Relaxed structures: ZrN

Biaxial strain was applied to ZrN in the (001) plane. Positive strain is tensile. The atoms and the rest of the lattice relaxed, so that the only stress is the imposed one.

ZrN (Fm-3m), -0.75% biaxial strain in the (001) plane, relaxed in PBE (Quantum ESPRESSO):
{"group": "I4/mmm", "cell": {"a": 3.224, "c": 4.609}, "sites": [["N", "2a", 0, 0, 0], ["Zr", "2b", 0, 0, 0.5]]}

ZrN (Fm-3m), +0.75% biaxial strain in the (001) plane, relaxed in PBE (Quantum ESPRESSO):
{"group": "I4/mmm", "cell": {"a": 3.273, "c": 4.579}, "sites": [["N", "2a", 0, 0, 0], ["Zr", "2b", 0, 0, 0.5]]}

ZrN (Fm-3m), +1.5% biaxial strain in the (001) plane, other dimensions held, relaxed in PBE (Quantum ESPRESSO):
{"group": "I4/mmm", "cell": {"a": 3.297, "c": 4.594}, "sites": [["N", "2a", 0, 0, 0], ["Zr", "2b", 0, 0, 0.5]]}
